Orthorhombic HfWBiP from first principles

This crystal was modelled from HfWAsP (Imm2; itself made from NbP by substitution) by replacing As by Bi.

Structure relaxed by PBE in the program GPAW. Relaxed separately: the machine-learned potential PET-OMat-S.

Computing times, on virtual CPUs of a shared server
Method | k-points | One run
PBE (GPAW) | 10×10×10 | 3.3 min on 4 CPUs
r2SCAN (VASP) | 10×10×10 | not given
PET-OMat-S | n/a | under 1 s on 1 CPU
One run is the wall time to compute the 4-atom cell from scratch, at fixed geometry with those k-points, plus any analysis of its bands, orbitals and charges, which differs between methods.

The density of states is a broadened average over interpolated bands, and can be 20% or more from the value at the Fermi level itself. The formation energy's elemental references include orthorhombic P. The Fermi velocity is from interpolated bands, which at times puts it 10 to 20% too low.

The crystal is orthorhombic (Imm2). Its primitive cell in extended XYZ format, in Å:
4
Lattice="0 -3.6891 0 -3.4912 0 0 1.7456 -1.8446 -6.1857" pbc="T T T"
P 0 -1.845 -2.028
Bi -1.746 -1.845 -5.179
Hf -1.746 -3.689 -2.823
W -1.746 -1.845 -0.297

Property | PBE | PET-OMat-S
Formation energy (eV/atom) | −0.169 | −0.098
Volume per atom (Å³) | 19.92 | 20.21
Bulk modulus (GPa) | n/a | 95
Density of states at E_F (states/eV per atom) | 0.20 | n/a
Mean Fermi velocity (10⁵ m/s) | 3.8 | n/a

It has no band gap in PBE, and the states at the Fermi level are mainly W d and Hf d. With 14×14×14 k-points in place of 10×10×10, PBE gives a mean Fermi velocity of 4.2 × 10⁵ m/s.

At 0 K, PET-OMat-S finds no imaginary vibration in a supercell of 32 atoms.